Relaxed structures: InAlN2

One point defect at a time was put into InAlN2: In vacancy (site 3 of 3); In interstitial. The perfect cell has 36 atoms. Its lattice was held, and the atoms relaxed.

InAlN2 (Cm), relaxed in PBE:
{"group": "Cm", "cell": {"a": 11.005, "b": 3.328, "c": 9.471, "beta": 114.77}, "sites": [["Al", "2a", 0.1627, 0.5, 0.3331], ["Al", "2a", 0.3316, 0, 0.1844], ["Al", "2a", 0.4985, 0.5, 0.4801], ["In", "2a", 0.0006, 0, 0.0194], ["In", "2a", 0.1666, 0.5, 0.832], ["In", "2a", 0.3337, 0, 0.646], ["N", "2a", 0.0071, 0.5, 0.5915], ["N", "2a", 0.1528, 0, 0.433], ["N", "2a", 0.1829, 0, 0.9853], ["N", "2a", 0.3257, 0.5, 0.2958], ["N", "2a", 0.3435, 0.5, 0.7906], ["N", "2a", 0.4943, 0, 0.1588]]}

A neutral In vacancy (site 3 of 3) in InAlN2 (Cm), 36-atom cell, spin-polarized, relaxed in PBE:
35
Lattice="5.5027 -4.9919 0.0109 5.5027 4.9919 0.0109 -3.9851 0 8.5921" pbc="T T T"
In 5.426 -1.659 0.181
In 10.861 0 0.187
In 5.426 1.659 0.181
N 4.801 -3.334 1.394
N 4.788 0 1.375
N 4.801 3.334 1.394
Al 2.893 0 1.578
Al 8.425 -1.652 1.653
Al 8.425 1.652 1.653
N 2.396 -1.658 2.533
N 2.396 1.658 2.533
N 7.909 0 2.591
Al 5.971 -3.346 2.882
Al 5.959 0 2.875
Al 5.971 3.346 2.882
N 5.47 -1.677 3.715
N 5.47 1.677 3.715
N -0.028 0 3.763
Al 3.588 -1.671 4.104
Al 3.588 1.671 4.104
Al -1.914 0 4.151
N 3.192 0 4.869
N 3.22 -3.316 5.084
N 3.22 3.316 5.084
In 1.079 -3.301 5.538
In 1.079 3.301 5.538
In 1.198 0 5.606
N 0.629 -1.661 6.807
N 6.274 0 6.765
N 0.629 1.661 6.807
In 4.021 -3.266 7.139
In 4.021 3.266 7.139
N -1.952 0 8.432
N 3.555 -1.793 8.605
N 3.555 1.793 8.605

A neutral In interstitial in InAlN2 (Cm), 36-atom cell, spin-polarized, relaxed in PBE:
37
Lattice="5.5027 -4.9919 0.0109 5.5027 4.9919 0.0109 -3.9851 0 8.5921" pbc="T T T"
In 5.423 1.676 0.145
N 7.36 -1.371 0.169
N 1.798 -0.271 0.222
In 5.175 -1.547 0.264
In 10.649 -0.101 0.29
N 4.755 -3.316 1.429
N 4.694 0.106 1.452
N 4.691 3.231 1.471
Al 8.365 1.683 1.646
Al 8.324 -1.645 1.73
Al 2.821 -0.008 1.736
N 7.864 0.014 2.548
N 2.379 -1.659 2.577
N 2.379 1.673 2.619
Al 5.975 -3.323 2.876
Al 5.966 0.047 2.877
Al 5.975 3.297 2.883
N 5.531 -1.649 3.69
N 0.017 0.001 3.699
N 5.523 1.672 3.795
Al 3.649 -1.645 3.989
Al 9.109 -0.032 3.962
Al 3.644 1.682 4.149
N 3.216 -3.328 4.643
N 3.402 -0.044 5.017
N 3.342 3.391 5.014
In 1.355 -0.202 5.438
In 6.768 -1.52 5.467
In 1.212 -3.338 5.621
In -0.772 1.433 6.07
N 1.282 1.654 6.591
N 0.594 -1.638 6.81
N 6.097 -0.035 6.827
In -1.545 -1.592 7.171
In 3.976 0.009 7.177
In 3.25 -3.32 8.051
N 3.609 1.693 8.499
